Relaxed structures: V3Sn

Superlattices of V3Sn and Cr3Sn were built with (111) interfaces. Each has n planes of V and then n of Cr, and n was varied. Each stands free: its atoms and lattice relaxed, so the two kinds of layer share one in-plane lattice. The two pure crystals are given unstrained, in the same structure.

V3Cr3Sn2 (R32), 1 + 1 superlattice, relaxed in PBEsol:
{"group": "R32", "cell": {"a": 6.798, "c": 8.328}, "sites": [["Cr", "9e", 0, 0.7467, 0.5], ["Sn", "6c", 0, 0, 0.2545], ["V", "9d", 0, 0.2469, 0]]}

V3Cr3Sn2 (R32), 1 + 1 superlattice, relaxed in r2SCAN+rVV10:
{"group": "R32", "cell": {"a": 6.818, "c": 8.355}, "sites": [["Cr", "9e", 0, 0.7458, 0.5], ["Sn", "6c", 0, 0, 0.2553], ["V", "9d", 0, 0.2461, 0]]}

V3Cr3Sn2 (R32), 1 + 1 superlattice, relaxed in HSE06:
{"group": "R32", "cell": {"a": 6.79, "c": 8.343}, "sites": [["Cr", "9e", 0, 0.7431, 0.5], ["Sn", "6c", 0, 0, 0.2583], ["V", "9d", 0, 0.2423, 0]]}

V3Cr3Sn2 (R-3), 2 + 2 superlattice, relaxed in PBEsol:
{"group": "R-3", "cell": {"a": 6.804, "c": 16.639}, "sites": [["Cr", "18f", 0.0008, 0.7504, 0.8748], ["Sn", "3a", 0, 0, 0], ["Sn", "3b", 0, 0, 0.5], ["Sn", "6c", 0, 0, 0.2487], ["V", "18f", 0.0034, 0.252, 0.6239]]}

V3Cr3Sn2 (R-3), 2 + 2 superlattice, relaxed in r2SCAN+rVV10:
{"group": "R-3", "cell": {"a": 6.829, "c": 16.676}, "sites": [["Cr", "18f", 0.0005, 0.75, 0.875], ["Sn", "3a", 0, 0, 0], ["Sn", "3b", 0, 0, 0.5], ["Sn", "6c", 0, 0, 0.2487], ["V", "18f", 0.0041, 0.2528, 0.6236]]}

V3Cr3Sn2 (R-3), 2 + 2 superlattice, relaxed in HSE06:
{"group": "R-3", "cell": {"a": 6.829, "c": 16.563}, "sites": [["Cr", "18f", 0.0045, 0.2538, 0.1231], ["Sn", "3a", 0, 0, 0], ["Sn", "3b", 0, 0, 0.5], ["Sn", "6c", 0, 0, 0.2484], ["V", "18f", 0.0089, 0.2567, 0.6215]]}
